Ti4MoN3 (P63/mmc)

Ti4MoN3 was built from Ti4AlN3 (P63/mmc) by replacing Al by Mo.

VASP relaxed the cell in PBEsol, with PBE PAW potentials (N, Ti_sv, Mo_sv), a 520 eV cutoff, Gaussian smearing of 0.1 eV. A copy was also relaxed with the machine-learned potential PET-OMat-S.

Computing times, on virtual CPUs of a shared server
Method | k-points | One run
PBEsol (VASP) | 13×13×2 | 1.7 min on 8 CPUs
PET-OMat-S | n/a | under 1 s on 1 CPU
One run is the wall time to compute the 16-atom cell from scratch, at fixed geometry with those k-points, plus any analysis of its bands, orbitals and charges, which differs between methods.

A machine-learned potential finds that this structure, once disturbed, distorts and gains at least 26 meV per atom. The density of states is a broadened average over interpolated bands, and can be 20% or more from the value at the Fermi level itself.

The crystal is hexagonal, P63/mmc (No. 194), with a = 2.930 Å, c = 23.848 Å. Its sites are N 4f (2/3, 1/3, 0.1038), 2a (0, 0, 0); Mo 2c (1/3, 2/3, 1/4); Ti 4f (1/3, 2/3, 0.0524), 4e (0, 0, 0.1522).

Formation energy (eV/atom): PBEsol gives −1.465, PET-OMat-S gives −1.339
Volume per atom (Å³): PBEsol gives 11.08, PET-OMat-S gives 11.44
Density of states within 0.4 eV of E_F (states/eV per atom): PBEsol gives 0.60

It has no band gap in PBEsol, and the states at the Fermi level are mainly Ti d and Mo d.

At 0 K, PET-OMat-S finds it unstable, with imaginary vibration at the zone centre (down to 59i cm⁻¹).